Relaxed structures: In4AlP5

In In4AlP5, every In atom was replaced by Ga or Sb. Each began in the structure of In4AlP5, and the atoms and the lattice relaxed within its symmetry.

Ga4AlP5 (R3m), relaxed in PBE (VASP):
{"group": "R3m", "cell": {"a": 3.893, "c": 47.656}, "sites": [["Al", "3a", 0, 0, 0.4001], ["Ga", "3a", 0, 0, 0.2], ["Ga", "3a", 0, 0, 0.6], ["Ga", "3a", 0, 0, 0.8], ["Ga", "3a", 0, 0, 0], ["P", "3a", 0, 0, 0.15], ["P", "3a", 0, 0, 0.3501], ["P", "3a", 0, 0, 0.55], ["P", "3a", 0, 0, 0.7498], ["P", "3a", 0, 0, 0.95]]}

Ga4AlP5 (R3m), held on the lattice of In4AlP5, relaxed in PBE (VASP):
{"group": "R3m", "cell": {"a": 4.147, "c": 50.851}, "sites": [["Al", "3a", 0, 0, 0.4], ["Ga", "3a", 0, 0, 0.0002], ["Ga", "3a", 0, 0, 0.2], ["Ga", "3a", 0, 0, 0.6001], ["Ga", "3a", 0, 0, 0.7998], ["P", "3a", 0, 0, 0.1498], ["P", "3a", 0, 0, 0.3504], ["P", "3a", 0, 0, 0.55], ["P", "3a", 0, 0, 0.7495], ["P", "3a", 0, 0, 0.9502]]}
